Relaxed structures: ZrIr2Pd

One point defect at a time was put into ZrIr2Pd: Pd-on-Zr antisite; Ir-on-Zr antisite; Pd vacancy. The perfect cell has 32 atoms. Its lattice was held, and the atoms relaxed.

ZrIr2Pd (P4/mmm), relaxed in r2SCAN+SOC:
{"group": "P4/mmm", "cell": {"a": 3.988, "c": 3.928}, "sites": [["Ir", "2e", 0, 0.5, 0.5], ["Pd", "1c", 0.5, 0.5, 0], ["Zr", "1a", 0, 0, 0]]}

A neutral Pd-on-Zr antisite in ZrIr2Pd (P4/mmm), 32-atom cell, relaxed in r2SCAN:
{"group": "I4/mmm", "cell": {"a": 7.982, "c": 15.671}, "sites": [["Ir", "16n", 0, 0.2462, 0.1245], ["Ir", "16n", 0, 0.2508, 0.3754], ["Pd", "2a", 0, 0, 0], ["Pd", "8f", 0.25, 0.25, 0.25], ["Pd", "8h", 0.2472, 0.2472, 0], ["Zr", "2b", 0, 0, 0.5], ["Zr", "4c", 0, 0.5, 0], ["Zr", "4d", 0, 0.5, 0.25], ["Zr", "4e", 0, 0, 0.2519]]}

A neutral Pd-on-Zr antisite in ZrIr2Pd (P4/mmm), 32-atom cell, relaxed in PBEsol:
{"group": "I4/mmm", "cell": {"a": 7.924, "c": 15.612}, "sites": [["Ir", "16n", 0, 0.2463, 0.1242], ["Ir", "16n", 0, 0.2509, 0.3753], ["Pd", "2a", 0, 0, 0], ["Pd", "8f", 0.25, 0.25, 0.25], ["Pd", "8h", 0.2476, 0.2476, 0], ["Zr", "2b", 0, 0, 0.5], ["Zr", "4c", 0, 0.5, 0], ["Zr", "4d", 0, 0.5, 0.25], ["Zr", "4e", 0, 0, 0.2516]]}

A neutral Pd-on-Zr antisite in ZrIr2Pd (P4/mmm), 32-atom cell, relaxed in r2SCAN+SOC:
{"group": "I4/mmm", "cell": {"a": 7.976, "c": 15.712}, "sites": [["Ir", "16n", 0, 0.2465, 0.1243], ["Ir", "16n", 0, 0.2506, 0.3753], ["Pd", "2a", 0, 0, 0], ["Pd", "8f", 0.25, 0.25, 0.25], ["Pd", "8h", 0.2475, 0.2475, 0], ["Zr", "2b", 0, 0, 0.5], ["Zr", "4c", 0, 0.5, 0], ["Zr", "4d", 0, 0.5, 0.25], ["Zr", "4e", 0, 0, 0.2515]]}

A neutral Ir-on-Zr antisite in ZrIr2Pd (P4/mmm), 32-atom cell, relaxed in r2SCAN:
{"group": "I4/mmm", "cell": {"a": 7.982, "c": 15.671}, "sites": [["Ir", "2a", 0, 0, 0], ["Ir", "16n", 0, 0.2436, 0.1225], ["Ir", "16n", 0, 0.2517, 0.3753], ["Pd", "8f", 0.25, 0.25, 0.25], ["Pd", "8h", 0.2463, 0.2463, 0], ["Zr", "2b", 0, 0, 0.5], ["Zr", "4c", 0, 0.5, 0], ["Zr", "4d", 0, 0.5, 0.25], ["Zr", "4e", 0, 0, 0.2529]]}

A neutral Ir-on-Zr antisite in ZrIr2Pd (P4/mmm), 32-atom cell, relaxed in PBEsol:
{"group": "I4/mmm", "cell": {"a": 7.924, "c": 15.612}, "sites": [["Ir", "2a", 0, 0, 0], ["Ir", "16n", 0, 0.2442, 0.1225], ["Ir", "16n", 0, 0.2516, 0.3752], ["Pd", "8f", 0.25, 0.25, 0.25], ["Pd", "8h", 0.2466, 0.2466, 0], ["Zr", "2b", 0, 0, 0.5], ["Zr", "4c", 0, 0.5, 0], ["Zr", "4d", 0, 0.5, 0.25], ["Zr", "4e", 0, 0, 0.2525]]}

A neutral Ir-on-Zr antisite in ZrIr2Pd (P4/mmm), 32-atom cell, relaxed in r2SCAN+SOC:
{"group": "I4/mmm", "cell": {"a": 7.976, "c": 15.712}, "sites": [["Ir", "2a", 0, 0, 0], ["Ir", "16n", 0, 0.2441, 0.1225], ["Ir", "16n", 0, 0.2513, 0.3753], ["Pd", "8f", 0.25, 0.25, 0.25], ["Pd", "8h", 0.2465, 0.2465, 0], ["Zr", "2b", 0, 0, 0.5], ["Zr", "4c", 0, 0.5, 0], ["Zr", "4d", 0, 0.5, 0.25], ["Zr", "4e", 0, 0, 0.2526]]}

A neutral Pd vacancy in ZrIr2Pd (P4/mmm), 32-atom cell, relaxed in r2SCAN:
{"group": "I4/mmm", "cell": {"a": 7.982, "c": 15.671}, "sites": [["Ir", "16n", 0, 0.2474, 0.374], ["Ir", "16n", 0, 0.2499, 0.124], ["Pd", "2a", 0, 0, 0], ["Pd", "4c", 0, 0.5, 0], ["Pd", "4d", 0, 0.5, 0.25], ["Pd", "4e", 0, 0, 0.2495], ["Zr", "8f", 0.25, 0.25, 0.25], ["Zr", "8h", 0.2412, 0.2412, 0.5]]}

A neutral Pd vacancy in ZrIr2Pd (P4/mmm), 32-atom cell, relaxed in PBEsol:
{"group": "I4/mmm", "cell": {"a": 7.924, "c": 15.612}, "sites": [["Ir", "16n", 0, 0.2474, 0.374], ["Ir", "16n", 0, 0.2498, 0.1239], ["Pd", "2a", 0, 0, 0], ["Pd", "4c", 0, 0.5, 0], ["Pd", "4d", 0, 0.5, 0.25], ["Pd", "4e", 0, 0, 0.2495], ["Zr", "8f", 0.25, 0.25, 0.25], ["Zr", "8h", 0.2414, 0.2414, 0.5]]}

A neutral Pd vacancy in ZrIr2Pd (P4/mmm), 32-atom cell, relaxed in r2SCAN+SOC:
{"group": "I4/mmm", "cell": {"a": 7.976, "c": 15.712}, "sites": [["Ir", "16n", 0, 0.2473, 0.126], ["Ir", "16n", 0, 0.2498, 0.376], ["Pd", "2b", 0, 0, 0.5], ["Pd", "4c", 0, 0.5, 0], ["Pd", "4d", 0, 0.5, 0.25], ["Pd", "4e", 0, 0, 0.2505], ["Zr", "8f", 0.25, 0.25, 0.25], ["Zr", "8h", 0.2412, 0.2412, 0]]}
